Relaxed structures: Si3N4

In Si3N4, one N atom in 16 (site 1 of 2) was replaced by C, O or S. All runs used one cell of 28 atoms, in which the atoms and the lattice relaxed.

S substituting for N (site 1 of 2) in Si3N4 (P63/m), 1 in 16, relaxed in PBEsol (VASP):
{"group": "P-6", "cell": {"a": 7.745, "c": 5.913}, "sites": [["N", "1a", 0, 0, 0], ["N", "2h", "1/3", "2/3", 0.2469], ["N", "3j", 0.0073, 0.36, 0], ["N", "3k", 0.0018, 0.3756, 0.5], ["N", "6l", 0.3543, 0.3084, 0.242], ["S", "1b", 0, 0, 0.5], ["Si", "3j", 0.26, 0.1582, 0], ["Si", "3k", 0.3177, 0.1882, 0.5], ["Si", "6l", 0.0763, 0.5078, 0.2437]]}
